Relaxed structures: Sb2Se2Te

Hydrostatic pressure was applied to Sb2Se2Te. The atoms and the lattice relaxed at each pressure.

Sb2Se2Te (R-3m), relaxed in r2SCAN+D3(BJ) (VASP):
{"group": "R-3m", "cell": {"a": 4.111, "c": 29.457}, "sites": [["Sb", "6c", 0, 0, 0.4031], ["Se", "6c", 0, 0, 0.2127], ["Te", "3a", 0, 0, 0]]}

Sb2Se2Te (R-3m), relaxed in rev-vdW-DF2 (VASP):
{"group": "R-3m", "cell": {"a": 4.15, "c": 28.942}, "sites": [["Sb", "6c", 0, 0, 0.4048], ["Se", "6c", 0, 0, 0.2092], ["Te", "3a", 0, 0, 0]]}

Sb2Se2Te (R-3m), at 1.5 GPa, relaxed in r2SCAN+D3(BJ) (VASP):
{"group": "R-3m", "cell": {"a": 4.081, "c": 28.774}, "sites": [["Sb", "6c", 0, 0, 0.4043], ["Se", "6c", 0, 0, 0.2102], ["Te", "3a", 0, 0, 0]]}

Sb2Se2Te (R-3m), at 1.5 GPa, relaxed in rev-vdW-DF2 (VASP):
{"group": "R-3m", "cell": {"a": 4.116, "c": 28.425}, "sites": [["Sb", "6c", 0, 0, 0.4056], ["Se", "6c", 0, 0, 0.2073], ["Te", "3a", 0, 0, 0]]}

Sb2Se2Te (R-3m), at 1.5 GPa, relaxed in r2SCAN+D4 (VASP):
{"group": "R-3m", "cell": {"a": 4.086, "c": 28.884}, "sites": [["Sb", "6c", 0, 0, 0.4041], ["Se", "6c", 0, 0, 0.2106], ["Te", "3a", 0, 0, 0]]}

Sb2Se2Te (R-3m), at 3 GPa, relaxed in r2SCAN+D3(BJ) (VASP):
{"group": "R-3m", "cell": {"a": 4.052, "c": 28.342}, "sites": [["Sb", "6c", 0, 0, 0.4049], ["Se", "6c", 0, 0, 0.2086], ["Te", "3a", 0, 0, 0]]}

Sb2Se2Te (R-3m), at 3 GPa, relaxed in rev-vdW-DF2 (VASP):
{"group": "R-3m", "cell": {"a": 4.083, "c": 28.091}, "sites": [["Sb", "6c", 0, 0, 0.406], ["Se", "6c", 0, 0, 0.2061], ["Te", "3a", 0, 0, 0]]}

Sb2Se2Te (R-3m), at 3 GPa, relaxed in r2SCAN+D4 (VASP):
{"group": "R-3m", "cell": {"a": 4.058, "c": 28.421}, "sites": [["Sb", "6c", 0, 0, 0.4048], ["Se", "6c", 0, 0, 0.2089], ["Te", "3a", 0, 0, 0]]}

Sb2Se2Te (R-3m), at 6 GPa, relaxed in r2SCAN+D3(BJ) (VASP):
{"group": "R-3m", "cell": {"a": 4.001, "c": 27.775}, "sites": [["Sb", "6c", 0, 0, 0.4057], ["Se", "6c", 0, 0, 0.2066], ["Te", "3a", 0, 0, 0]]}

Sb2Se2Te (R-3m), at 6 GPa, relaxed in rev-vdW-DF2 (VASP):
{"group": "R-3m", "cell": {"a": 4.025, "c": 27.644}, "sites": [["Sb", "6c", 0, 0, 0.4065], ["Se", "6c", 0, 0, 0.2045], ["Te", "3a", 0, 0, 0]]}

Sb2Se2Te (R-3m), at 6 GPa, relaxed in r2SCAN+D4 (VASP):
{"group": "R-3m", "cell": {"a": 4.007, "c": 27.831}, "sites": [["Sb", "6c", 0, 0, 0.4056], ["Se", "6c", 0, 0, 0.2067], ["Te", "3a", 0, 0, 0]]}
